Crystal record: NbMoCo2Si2 (Pmn21)

NbMoCo2Si2 was modelled from TiMoCo2Si2 (Pmn21; itself made from VCoSi by substitution) by replacing Ti by Nb.

VASP relaxed the cell in PBE, with PBE PAW potentials (Si, Co, Nb_sv, Mo_sv), a 450 eV cutoff, Gaussian smearing of 0.1 eV. A copy was also relaxed with the machine-learned potential MACE-MPA-0.

Computing times, on virtual CPUs of a shared server
Method | k-points | One run
PBE (VASP) | 8×5×4 | 2.3 min on 2 CPUs
MACE-MPA-0 | n/a | under 1 s on 1 CPU
One run is the wall time to compute the 12-atom cell from scratch, at fixed geometry with those k-points, plus any analysis of its bands, orbitals and charges, which differs between methods.

The density of states is a broadened average over interpolated bands, and can be 20% or more from the value at the Fermi level itself. The properties listed below are for a state with no moment on Co.

The crystal is orthorhombic (Pmn21). Its primitive cell in extended XYZ format, in Å:
12
Lattice="3.6126 0 0 0 6.1631 0 0 0 7.0044" pbc="T T T"
Si 1.806 5.962 2.656
Si 1.806 2.961 0.864
Si 0 3.202 4.366
Si 0 0.202 6.158
Nb 0 1.668 2.266
Nb 1.806 4.495 5.769
Co 1.806 0.681 0.436
Co 1.806 3.704 3.08
Co 0 5.482 3.938
Co 0 2.459 6.582
Mo 0 4.791 1.205
Mo 1.806 1.372 4.707

Formation energy (eV/atom): PBE gives −0.621, MACE-MPA-0 gives −0.622
Volume per atom (Å³): PBE gives 13.00, MACE-MPA-0 gives 12.91
Bulk modulus (GPa): MACE-MPA-0 gives 245
Density of states within 0.4 eV of E_F (states/eV per atom): PBE gives 0.66

It has no band gap in PBE, and the states at the Fermi level are mainly Co d and Mo d.

At 0 K, MACE-MPA-0 finds no imaginary vibration in a supercell of 24 atoms.